Rb3MnF7 (P4/mbm)

The starting structure is Materials Project mp-18408.

Method
VASP relaxed the atoms and the lattice in PBE+U, with PBE PAW potentials (F, Mn_pv, Rb_sv), a 520 eV cutoff, Gaussian smearing of 0.05 eV, U = 3.9 eV on Mn d and 3×3×4 k-points along the computed cell's own vectors. r2SCAN was run once at that geometry, with no U, from the same starting spins. The spins are collinear and spin–orbit coupling is left out, so no moment has an orbital part. An atom's moment is the part within a sphere round it, so the atoms' moments needn't add up to the cell's. In a test, such moments on V to Ni lay typically 0.2 to 0.4 μB from measured ordered moments. In a test, a search of spin orders like the one below ended with antiparallel spins for three in four known antiferromagnets, and with parallel ones for seven in eight ferromagnets.

Computing times, on virtual CPUs of a shared server
Method | k-points | Work | Runs | Total CPU time
PBE+U (VASP) | 3×3×4 | 1 cell of 22 atoms, relaxed | 3 | 67 min
r2SCAN (VASP) | 3×3×4 | 1 cell of 22 atoms, fixed geometry | 1 | 66 min
A total includes any relaxation, mostly from another method's geometry, and further runs for band edges, spin states, other properties or references, whose cells and meshes can differ.

The PBE+U formation energy is against the pure elements, each relaxed by the same method but with no U on Mn. It includes the fitted corrections of Wang et al. (2021) that the Materials Project uses: −0.462 eV for each F and −1.668 eV for each Mn. In a test on known compounds, such values lay typically 0.05 eV per atom from measured enthalpies, and over 0.18 in one case of ten. It doesn't show whether the crystal is stable against other compounds.

Structure
The crystal is tetragonal, P4/mbm (No. 127), with a = 8.216 Å, c = 5.988 Å. These and the sites are of the conventional cell, and the computed one has 22 atoms.

Element | Site | Position | Spin moment in PBE+U (μB) | Spin moment in r2SCAN (μB)
F | 8k | 0.1106, 0.3894, 0.2208 | 0.00 | 0.02
F | 2b | 0, 0, 1/2 | 0.00 | 0.00
F | 4g | 0.3414, 0.1586, 0 | 0.00 | 0.02
Mn | 2d | 0, 1/2, 0 | 2.97 | 2.82
Rb | 4h | 0.3080, 0.1920, 1/2 | 0.00 | 0.00
Rb | 2a | 0, 0, 0 | 0.00 | 0.00

Results
Property | Method and value
Net spin moment of the 22-atom cell | PBE+U gives 6.00 μB, r2SCAN gives 6.00 μB
Formation energy | PBE+U gives −2.909 eV/atom
Volume | PBE+U gives 18.37 Å³ per atom

In PBE+U the state given has parallel spins, and a gap at the computed k-points. Its spins started with sizes of 5 μB on Mn. The crystal was first relaxed from a start with parallel spins, and one other pattern of signs was then tried at that geometry. The first state is the one given. The other had antiparallel spins that cancel, and lay within 1 meV per atom of Mn of it, above or below. So small a difference leaves the true order open. The relaxation kept the symmetry of the atoms and their starting spins. Any distortions of under 0.02 Å were then averaged out.

Experiment
The measured lattice constant a is 8.05 Å (Hofmann and Hoppe, 1979), while PBE+U gives 8.216 Å. The measured lattice constant c is 5.89 Å (Hofmann and Hoppe, 1979), while PBE+U gives 5.988 Å.